Relaxed structures: NbIrPb

In NbIrPb, a fraction x of the Ir atoms was replaced by Co. Every composition used one cell of 12 atoms with 4 of these sites, and the atoms and the lattice relaxed.

NbIrPb (F-43m), relaxed in LDA (VASP):
{"group": "F-43m", "cell": {"a": 6.236}, "sites": [["Ir", "4c", 0.25, 0.25, 0.25], ["Nb", "4a", 0, 0, 0], ["Pb", "4b", 0, 0, 0.5]]}

NbIrPb (F-43m), relaxed in MS2 (VASP):
{"group": "F-43m", "cell": {"a": 6.256}, "sites": [["Ir", "4c", 0.25, 0.25, 0.25], ["Nb", "4a", 0, 0, 0], ["Pb", "4b", 0, 0, 0.5]]}

NbIrPb (F-43m), relaxed in HISS (our DFT code):
{"group": "F-43m", "cell": {"a": 6.236}, "sites": [["Ir", "4c", 0.25, 0.25, 0.25], ["Nb", "4a", 0, 0, 0], ["Pb", "4b", 0, 0, 0.5]]}

Nb4CoIr3Pb4 (P-43m), relaxed in PBEsol (our DFT code):
{"group": "P-43m", "cell": {"a": 6.193}, "sites": [["Co", "1a", 0, 0, 0], ["Ir", "3c", 0, 0.5, 0.5], ["Nb", "4e", 0.2508, 0.2508, 0.7492], ["Pb", "4e", 0.239, 0.239, 0.239]]}

Nb4CoIr3Pb4 (P-43m), relaxed in r2SCAN (our DFT code):
{"group": "P-43m", "cell": {"a": 6.229}, "sites": [["Co", "1a", 0, 0, 0], ["Ir", "3c", 0, 0.5, 0.5], ["Nb", "4e", 0.2513, 0.2513, 0.7487], ["Pb", "4e", 0.2388, 0.2388, 0.2388]]}

Nb4CoIr3Pb4 (P-43m), relaxed in MS2 (VASP):
{"group": "P-43m", "cell": {"a": 6.196}, "sites": [["Co", "1a", 0, 0, 0], ["Ir", "3c", 0, 0.5, 0.5], ["Nb", "4e", 0.2514, 0.2514, 0.7486], ["Pb", "4e", 0.2389, 0.2389, 0.2389]]}

Nb4CoIr3Pb4 (P-43m), relaxed in HISS (our DFT code):
{"group": "P-43m", "cell": {"a": 6.174}, "sites": [["Co", "1a", 0, 0, 0], ["Ir", "3c", 0, 0.5, 0.5], ["Nb", "4e", 0.2516, 0.2516, 0.7484], ["Pb", "4e", 0.2386, 0.2386, 0.2386]]}

Nb2CoIrPb2 (P-4m2), relaxed in HSE06 (our DFT code):
{"group": "P-4m2", "cell": {"a": 4.321, "c": 6.167}, "sites": [["Co", "1c", 0.5, 0.5, 0.5], ["Ir", "1a", 0, 0, 0], ["Nb", "2g", 0, 0.5, 0.2499], ["Pb", "2g", 0, 0.5, 0.7298]]}

Nb2CoIrPb2 (P-4m2), relaxed in PBEsol (our DFT code):
{"group": "P-4m2", "cell": {"a": 4.318, "c": 6.172}, "sites": [["Co", "1c", 0.5, 0.5, 0.5], ["Ir", "1a", 0, 0, 0], ["Nb", "2g", 0, 0.5, 0.2509], ["Pb", "2g", 0, 0.5, 0.7303]]}

Nb2CoIrPb2 (P-4m2), relaxed in r2SCAN (our DFT code):
{"group": "P-4m2", "cell": {"a": 4.345, "c": 6.205}, "sites": [["Co", "1c", 0.5, 0.5, 0.5], ["Ir", "1a", 0, 0, 0], ["Nb", "2g", 0, 0.5, 0.2503], ["Pb", "2g", 0, 0.5, 0.7302]]}

Nb2CoIrPb2 (P-4m2), relaxed in LDA (VASP):
{"group": "P-4m2", "cell": {"a": 4.298, "c": 6.152}, "sites": [["Co", "1c", 0.5, 0.5, 0.5], ["Ir", "1a", 0, 0, 0], ["Nb", "2g", 0, 0.5, 0.2517], ["Pb", "2g", 0, 0.5, 0.7295]]}

Nb2CoIrPb2 (P-4m2), relaxed in MS2 (VASP):
{"group": "P-4m2", "cell": {"a": 4.321, "c": 6.172}, "sites": [["Co", "1c", 0.5, 0.5, 0.5], ["Ir", "1a", 0, 0, 0], ["Nb", "2g", 0, 0.5, 0.2502], ["Pb", "2g", 0, 0.5, 0.7302]]}

Nb2CoIrPb2 (P-4m2), relaxed in HISS (our DFT code):
{"group": "P-4m2", "cell": {"a": 4.304, "c": 6.143}, "sites": [["Co", "1c", 0.5, 0.5, 0.5], ["Ir", "1a", 0, 0, 0], ["Nb", "2g", 0, 0.5, 0.2504], ["Pb", "2g", 0, 0.5, 0.7301]]}

Nb4Co3IrPb4 (P-43m), relaxed in PBEsol (our DFT code):
{"group": "P-43m", "cell": {"a": 6.059}, "sites": [["Co", "3c", 0, 0.5, 0.5], ["Ir", "1a", 0, 0, 0], ["Nb", "4e", 0.2513, 0.2513, 0.7487], ["Pb", "4e", 0.2588, 0.2588, 0.2588]]}

Nb4Co3IrPb4 (P-43m), relaxed in r2SCAN (our DFT code):
{"group": "P-43m", "cell": {"a": 6.095}, "sites": [["Co", "3c", 0, 0.5, 0.5], ["Ir", "1a", 0, 0, 0], ["Nb", "4e", 0.2511, 0.2511, 0.7489], ["Pb", "4e", 0.2587, 0.2587, 0.2587]]}

Nb4Co3IrPb4 (P-43m), relaxed in MS2 (VASP):
{"group": "P-43m", "cell": {"a": 6.061}, "sites": [["Co", "3c", 0, 0.5, 0.5], ["Ir", "1a", 0, 0, 0], ["Nb", "4e", 0.2511, 0.2511, 0.7489], ["Pb", "4e", 0.2588, 0.2588, 0.2588]]}

Nb4Co3IrPb4 (P-43m), relaxed in HISS (our DFT code):
{"group": "P-43m", "cell": {"a": 6.032}, "sites": [["Co", "3c", 0, 0.5, 0.5], ["Ir", "1a", 0, 0, 0], ["Nb", "4e", 0.2513, 0.2513, 0.7487], ["Pb", "4e", 0.2589, 0.2589, 0.2589]]}

NbCoPb (F-43m), relaxed in HSE06 (our DFT code):
{"group": "F-43m", "cell": {"a": 5.978}, "sites": [["Co", "4c", 0.25, 0.25, 0.25], ["Nb", "4a", 0, 0, 0], ["Pb", "4b", 0, 0, 0.5]]}

NbCoPb (F-43m), relaxed in LDA (VASP):
{"group": "F-43m", "cell": {"a": 5.948}, "sites": [["Co", "4c", 0.25, 0.25, 0.25], ["Nb", "4a", 0, 0, 0], ["Pb", "4b", 0, 0, 0.5]]}

NbCoPb (F-43m), relaxed in MS2 (VASP):
{"group": "F-43m", "cell": {"a": 5.984}, "sites": [["Co", "4c", 0.25, 0.25, 0.25], ["Nb", "4a", 0, 0, 0], ["Pb", "4b", 0, 0, 0.5]]}

NbCoPb (F-43m), relaxed in HISS (our DFT code):
{"group": "F-43m", "cell": {"a": 5.951}, "sites": [["Co", "4c", 0.25, 0.25, 0.25], ["Nb", "4a", 0, 0, 0], ["Pb", "4b", 0, 0, 0.5]]}
